Crystal record: LaInGe2 (P-3m1)

LaInGe2 was derived from LaAlSi2 (P-3m1) by replacing Al by In, then replacing Si by Ge.

Method
The DFT code relaxed the cell in r2SCAN, with the DFT code's soft PAW datasets, plane waves to 500 eV, Gaussian smearing of 0.1 eV. A copy was also relaxed with the hybrid HSE06, PBEsol and the machine-learned potential MACE-MPA-0.

Computing times, on virtual CPUs of a shared AMD EPYC server
Method | k-points | One run
r2SCAN | 11×11×4 | 67 s on 1 CPU
PBEsol | 11×11×4 | 47 s on 1 CPU
HSE06 | 9×9×3 | 36 s on 8 CPUs
MACE-MPA-0 | n/a | under 1 s on 1 CPU
One run is the wall time to compute the 8-atom cell from scratch, at fixed geometry with those k-points, plus any analysis of its bands, orbitals and charges, which differs between methods.

HSE06 tends to make a metal's bands too wide and its moments too large, so a GGA is often nearer to measurement. The density of states is a broadened average over interpolated bands, and can be 20% or more from the value at the Fermi level itself.

Structure
{"space_group": "P-3m1 (No. 164)", "abc_angstrom": [4.462, 4.462, 11.685], "angles": [90, 90, 120], "sites": [["In", "2d", 0.3333, 0.6667, 0.4118], ["Ge", "2d", 0.3333, 0.6667, 0.0133], ["Ge", "2d", 0.6667, 0.3333, 0.3395], ["La", "2c", 0, 0, 0.176]]}

Properties
Method | Formation energy (eV/atom) | Volume per atom (Å³) | Bulk modulus (GPa) | Density of states within 0.4 eV of E_F (states/eV per atom)
r2SCAN | −0.567 | 25.18 | n/a | 0.36
HSE06 | −0.545 | 25.06 | 63 | 0.30
PBEsol | −0.518 | 24.32 | 65 | 0.41
MACE-MPA-0 | −0.494 | 25.51 | 58 | n/a

It has no band gap in r2SCAN. It has none in HSE06 either.

Stability
At 0 K, r2SCAN finds no imaginary vibration at the zone centre.